Relaxed structures: Sr2HfZrO6

In Sr2HfZrO6, every Hf atom was replaced by Ti or Pb. Each began in the structure of Sr2HfZrO6, and the atoms and the lattice relaxed within its symmetry.

Sr2TiZrO6 (P4/mmm), held on the lattice of Sr2HfZrO6, relaxed in PBEsol (VASP):
{"group": "P4/mmm", "cell": {"a": 4.114, "c": 8.231}, "sites": [["O", "2e", 0, 0.5, 0.5], ["O", "2f", 0, 0.5, 0], ["O", "2g", 0, 0, 0.2627], ["Sr", "2h", 0.5, 0.5, 0.2665], ["Ti", "1b", 0, 0, 0.5], ["Zr", "1a", 0, 0, 0]]}
